Crystal record: In5GaAs4Sb2 (Pmm2)

The starting structure is that of InAs (F-43m), with 1/6 of the In replaced by Ga and 1/3 of the As replaced by Sb in one ordered arrangement.

r2SCAN: meta-GGA DFT (VASP), gave the structure
PBEsol: plane-wave DFT (VASP), relaxed for itself
PET-MAD-S 1.6: machine-learned potential, relaxed for itself

Computing times, on virtual CPUs of a shared AMD EPYC server
Method | k-points | One run
r2SCAN (VASP) | 6×6×2 | not given
PBEsol (VASP) | 6×6×2 | not given
SCAN (GPAW) | 6×6×2 | 6.2 min on 8 CPUs
rMGGAC (VASP) | 6×6×2 | not given
PET-MAD-S 1.6 | n/a | under 1 s on 1 CPU
One run is the wall time to compute the 12-atom cell from scratch, at fixed geometry with those k-points, plus any analysis of its bands, orbitals and charges, which differs between methods.

A review of the runs doubts the band gap from rMGGAC (VASP), as the run may have ended in a false, metastable or unconverged electronic or spin state.

The crystal is orthorhombic (Pmm2). Its primitive cell in JSON:
{"lattice_angstrom": [[4.376, 0.0, 0.0], [0.0, 4.3779, 0.0], [0.0, 0.0, 18.5601]], "species": ["Ga", "As", "As", "As", "As", "In", "In", "In", "In", "In", "Sb", "Sb"], "fractional": [[0.0, 0.5, 0.2417], [0.0, 0.0, 0.0097], [0.5, 0.5, 0.1723], [0.0, 0.0, 0.3114], [0.5, 0.5, 0.8474], [0.5, 0.0, 0.0909], [0.5, 0.0, 0.3931], [0.0, 0.5, 0.5796], [0.5, 0.0, 0.7662], [0.0, 0.5, 0.9288], [0.5, 0.5, 0.4864], [0.0, 0.0, 0.6726]]}

Property | Method and value
Formation energy (eV/atom) | r2SCAN gives −0.313, PBEsol gives −0.139, PET-MAD-S 1.6 gives −0.310
Volume per atom (Å³) | r2SCAN gives 29.63, PBEsol gives 29.29, PET-MAD-S 1.6 gives 29.48
Bulk modulus (GPa) | PET-MAD-S 1.6 gives 52

It has no band gap in r2SCAN. rMGGAC in the program VASP disagrees on the band gap, giving 0.89 eV.

At 0 K, PET-MAD-S 1.6 finds no imaginary vibration in a supercell of 48 atoms.